Relaxed structures: Rh2CoSn

In Rh2CoSn, every Sn atom was replaced by Si, Ge or Pb. Each began in the structure of Rh2CoSn, and the atoms and the lattice relaxed within its symmetry.

Rh2CoSn (I4/mmm), spin-polarized, relaxed in PBEsol (VASP):
{"group": "I4/mmm", "cell": {"a": 3.995, "c": 7.143}, "sites": [["Co", "2a", 0, 0, 0], ["Rh", "4d", 0, 0.5, 0.25], ["Sn", "2b", 0, 0, 0.5]]}

Rh2CoSn (I4/mmm), spin-polarized, relaxed in LDA (our DFT code):
{"group": "I4/mmm", "cell": {"a": 3.947, "c": 7.122}, "sites": [["Co", "2a", 0, 0, 0], ["Rh", "4d", 0, 0.5, 0.25], ["Sn", "2b", 0, 0, 0.5]]}

Rh2CoSi (I4/mmm), spin-polarized, unstable to distortion according to a learned potential, relaxed in LDA (our DFT code):
{"group": "I4/mmm", "cell": {"a": 3.798, "c": 6.655}, "sites": [["Co", "2a", 0, 0, 0], ["Rh", "4d", 0, 0.5, 0.25], ["Si", "2b", 0, 0, 0.5]]}

Rh2CoGe (I4/mmm), spin-polarized, unstable to distortion according to a learned potential, relaxed in LDA (our DFT code):
{"group": "I4/mmm", "cell": {"a": 3.838, "c": 6.79}, "sites": [["Co", "2a", 0, 0, 0], ["Ge", "2b", 0, 0, 0.5], ["Rh", "4d", 0, 0.5, 0.25]]}

Rh2CoPb (I4/mmm), spin-polarized, relaxed in LDA (our DFT code):
{"group": "I4/mmm", "cell": {"a": 3.99, "c": 7.289}, "sites": [["Co", "2a", 0, 0, 0], ["Pb", "2b", 0, 0, 0.5], ["Rh", "4d", 0, 0.5, 0.25]]}

Rh2CoGe (I4/mmm), held on the lattice of Rh2CoSn, spin-polarized, relaxed in PBEsol (VASP):
{"group": "I4/mmm", "cell": {"a": 3.995, "c": 7.143}, "sites": [["Co", "2a", 0, 0, 0], ["Ge", "2b", 0, 0, 0.5], ["Rh", "4d", 0, 0.5, 0.25]]}

Rh2CoGe (I4/mmm), held on the lattice of Rh2CoSn, spin-polarized, relaxed in LDA (our DFT code):
{"group": "I4/mmm", "cell": {"a": 3.947, "c": 7.122}, "sites": [["Co", "2a", 0, 0, 0], ["Ge", "2b", 0, 0, 0.5], ["Rh", "4d", 0, 0.5, 0.25]]}
